Relaxed structures: CaFe4Al8

One point defect at a time was put into CaFe4Al8: Al vacancy (14-fold site); N interstitial; B interstitial. The perfect cell has 26 atoms. Its lattice was held, and the atoms relaxed.

CaFe4Al8 (C2/m), spin-polarized, relaxed in PBEsol:
{"group": "C2/m", "cell": {"a": 9.973, "b": 8.629, "c": 5.001, "beta": 120.09}, "sites": [["Al", "4g", 0, 0.3367, 0], ["Al", "4h", 0, 0.2241, 0.5], ["Al", "4i", 0.1634, 0.5, 0.6634], ["Al", "4i", 0.2241, 0, 0.7242], ["Ca", "2a", 0, 0, 0], ["Fe", "4e", 0.25, 0.25, 0], ["Fe", "4f", 0.25, 0.25, 0.5]]}

A neutral Al vacancy (14-fold site) in CaFe4Al8 (C2/m), 26-atom cell, spin-polarized, relaxed in PBEsol:
25
Lattice="-4.3146 4.3145 2.5004 4.3146 4.3145 2.5004 -4.3146 4.3145 -7.5013" pbc="T T T"
Al -2.311 4.327 -5.07
Al -4.379 6.321 -5.008
Fe -2.19 6.487 -3.755
Fe -2.209 10.706 -3.781
Ca -4.314 4.315 -2.5
Al -1.435 4.315 -2.5
Al -0.007 6.698 -2.502
Al -4.325 7.212 -2.488
Al -1.94 8.615 -2.491
Al -4.331 10.047 -2.487
Fe 2.15 6.472 -1.252
Fe -2.164 6.471 -1.248
Fe -2.175 10.727 -1.224
Al -0.017 2.897 -0.013
Al -0.011 5.731 -0.013
Al -4.322 6.246 0.002
Al -2.929 8.629 0
Al -2.311 4.302 0.069
Fe -2.175 6.531 1.224
Fe 2.105 2.238 1.281
Fe 2.124 6.456 1.254
Ca -4.091 4.315 2.5
Al 1.527 4.315 2.5
Al -0.065 6.623 2.507
Al -1.94 8.643 2.491

A neutral N interstitial in CaFe4Al8 (C2/m), 26-atom cell, spin-polarized, relaxed in PBEsol:
{"group": "C2/m", "cell": {"a": 9.973, "b": 8.629, "c": 9.973, "beta": 119.81}, "sites": [["Al", "4g", 0, 0.22, 0], ["Al", "4h", 0, 0.2752, 0.5], ["Al", "4i", 0.0811, 0, 0.4173], ["Al", "4i", 0.0828, 0.5, 0.9192], ["Al", "4i", 0.1089, 0, 0.8884], ["Al", "4i", 0.1123, 0.5, 0.389], ["Al", "8j", 0.2465, 0.3365, 0.2485], ["Ca", "4i", 0.2442, 0, 0.2446], ["Fe", "4e", 0.25, 0.25, 0], ["Fe", "4f", 0.25, 0.25, 0.5], ["Fe", "8j", 0.0051, 0.2533, 0.7488], ["N", "2a", 0, 0, 0]]}

A neutral B interstitial in CaFe4Al8 (C2/m), 26-atom cell, spin-polarized, relaxed in PBEsol:
27
Lattice="-4.3146 4.3145 2.5004 4.3146 4.3145 2.5004 -4.3146 4.3145 -7.5013" pbc="T T T"
Al -2.511 4.373 -5.159
Al -4.365 6.337 -5.041
Fe -2.211 6.525 -3.82
Al -1.577 4.275 -2.863
Ca -4.411 4.432 -2.551
Al -4.352 7.3 -2.551
Al -0.039 6.687 -2.533
Al -1.961 8.66 -2.536
Al -4.362 10.072 -2.537
Fe -2.135 2.216 -1.259
B -0.475 4.783 -1.278
Fe -2.101 6.429 -1.283
Fe -6.484 6.488 -1.329
Fe -2.209 10.82 -1.291
Ca -0.039 0.069 -0.029
Al 0 2.987 -0.037
Al -2.355 4.368 -0.035
Al -4.314 6.25 -0.045
Al -2.978 8.642 -0.043
Al 0.071 5.933 0.268
Fe -2.169 2.23 1.221
Fe 2.106 2.257 1.211
Fe -2.174 6.546 1.242
Al -1.423 4.404 2.466
Al 1.371 4.406 2.486
Al -1.946 8.708 2.472
Al -0.015 6.851 2.581
